Relaxed structures: La2C2As4ClF

Hydrostatic pressure was applied to La2C2As4ClF. The atoms and the lattice relaxed at each pressure.

La2C2As4ClF (Pm), unstable to distortion according to a learned potential, relaxed in r2SCAN (VASP):
{"group": "Pm", "cell": {"a": 6.201, "b": 5.021, "c": 8.091, "beta": 93.9}, "sites": [["As", "1a", 0.7087, 0, 0.4506], ["As", "1a", 0.9517, 0, 0.8546], ["As", "1b", 0.0454, 0.5, 0.1431], ["As", "1b", 0.2596, 0.5, 0.5559], ["C", "1a", 0.8536, 0, 0.6464], ["C", "1b", 0.1336, 0.5, 0.3545], ["Cl", "1b", 0.5811, 0.5, 0.8881], ["F", "1a", 0.4869, 0, 0.0903], ["La", "1a", 0.4332, 0, 0.7809], ["La", "1b", 0.5461, 0.5, 0.2355]]}

La2C2As4ClF (Pm), unstable to distortion according to a learned potential, relaxed in rMS-RPBEl (VASP):
{"group": "Pm", "cell": {"a": 6.282, "b": 5.251, "c": 8.204, "beta": 94.37}, "sites": [["As", "1a", 0.6915, 0, 0.4422], ["As", "1a", 0.9509, 0, 0.8399], ["As", "1b", 0.0494, 0.5, 0.1539], ["As", "1b", 0.2755, 0.5, 0.5625], ["C", "1a", 0.8434, 0, 0.635], ["C", "1b", 0.1431, 0.5, 0.3632], ["Cl", "1b", 0.5714, 0.5, 0.8972], ["F", "1a", 0.4825, 0, 0.0755], ["La", "1a", 0.4454, 0, 0.7874], ["La", "1b", 0.547, 0.5, 0.2433]]}

La2C2As4ClF (Pm), at 2 GPa, relaxed in r2SCAN (VASP) (doubtful: the cell's symmetry or starting geometry may have kept it from a lower structure):
{"group": "Pm", "cell": {"a": 6.522, "b": 4.537, "c": 6.885, "beta": 90.48}, "sites": [["As", "1a", 0.8717, 0, 0.554], ["As", "1a", 0.9021, 0, 0.0465], ["As", "1b", 0.0824, 0.5, 0.9425], ["As", "1b", 0.2563, 0.5, 0.4877], ["C", "1a", 0.842, 0, 0.3012], ["C", "1b", 0.0289, 0.5, 0.6624], ["Cl", "1a", 0.3931, 0, 0.8387], ["F", "1b", 0.5405, 0.5, 0.1261], ["La", "1a", 0.441, 0, 0.2547], ["La", "1b", 0.6421, 0.5, 0.7862]]}

La2C2As4ClF (Pm), at 2 GPa, relaxed in PBEsol (VASP):
{"group": "Pm", "cell": {"a": 6.616, "b": 4.325, "c": 6.797, "beta": 92.78}, "sites": [["As", "1a", 0.8782, 0, 0.565], ["As", "1a", 0.9028, 0, 0.052], ["As", "1b", 0.0927, 0.5, 0.9482], ["As", "1b", 0.2444, 0.5, 0.481], ["C", "1a", 0.8277, 0, 0.3059], ["C", "1b", 0.0244, 0.5, 0.659], ["Cl", "1a", 0.3894, 0, 0.8308], ["F", "1b", 0.5428, 0.5, 0.1219], ["La", "1a", 0.4486, 0, 0.2513], ["La", "1b", 0.6492, 0.5, 0.785]]}

La2C2As4ClF (Pm), at 2 GPa, relaxed in rMS-RPBEl (VASP):
{"group": "Pm", "cell": {"a": 6.715, "b": 4.476, "c": 6.896, "beta": 90.9}, "sites": [["As", "1a", 0.7445, 0, 0.4877], ["As", "1a", 0.9241, 0, 0.9381], ["As", "1b", 0.1062, 0.5, 0.0461], ["As", "1b", 0.1112, 0.5, 0.5571], ["C", "1a", 0.9813, 0, 0.6558], ["C", "1b", 0.1672, 0.5, 0.3056], ["Cl", "1b", 0.6059, 0.5, 0.8436], ["F", "1a", 0.4618, 0, 0.1231], ["La", "1a", 0.3517, 0, 0.7827], ["La", "1b", 0.546, 0.5, 0.2604]]}
